Cs2Pb2Sn2O7 (P-3)

The starting structure is that of K2Pb2Ge2O7 (P-3), with Ge replaced by Sn and K replaced by Cs.

The geometry is from PBEsol (VASP, 520 eV cutoff) under symmetry constraints. Single-point runs followed with the hybrid PBE0@PBE (GPAW) and mBJ (VASP). Values from the machine-learned potential MACE-MPA-0 follow a separate relaxation.

Computing times, on virtual CPUs of a shared server
Method | k-points | One run
PBEsol (VASP) | 5×5×3 | not given
mBJ (VASP) | 5×5×3 | not given
PBE0@PBE (GPAW) | 3×3×2 | 3 min on 6 CPUs
MACE-MPA-0 | n/a | under 1 s on 1 CPU
One run is the wall time to compute the 13-atom cell from scratch, at fixed geometry with those k-points, plus any analysis of its bands, orbitals and charges, which differs between methods.

The relaxed crystal lies within 0.1 Å of the higher symmetry P-3m1. In a test of crystals so near a higher symmetry, about one in twenty had stopped over 1 meV per atom short of its minimum. Spin-orbit coupling is left out of the properties listed below, though the crystal holds Pb.

Trigonal, P-3 (No. 147), with a = 6.220 Å, c = 8.797 Å
O 6g (0.3441, 0.1739, 0.206), 1b (0, 0, 1/2)
Sn 2c (0, 0, 0.277)
Cs 2d (1/3, 2/3, 0.088)
Pb 2d (2/3, 1/3, 0.360)

Sn has 4 O at 1.95 to 1.96 Å; Pb has 3 O at 2.20 Å.

Property | Method and value
Band gap (eV) | PBEsol gives 2.83, PBE0@PBE gives 4.72, mBJ gives 3.93
Formation energy (eV/atom) | PBEsol gives −1.480, MACE-MPA-0 gives −1.576
Volume per atom (Å³) | PBEsol gives 22.67, MACE-MPA-0 gives 24.36
Bulk modulus (GPa) | MACE-MPA-0 gives 25
Harmonic-mean electron mass (m_e) | PBEsol gives 1.020

In PBEsol the gap is indirect; the valence edge is mainly O p.

At 0 K, MACE-MPA-0 finds it unstable, with imaginary vibration at the zone centre (down to 57i cm⁻¹).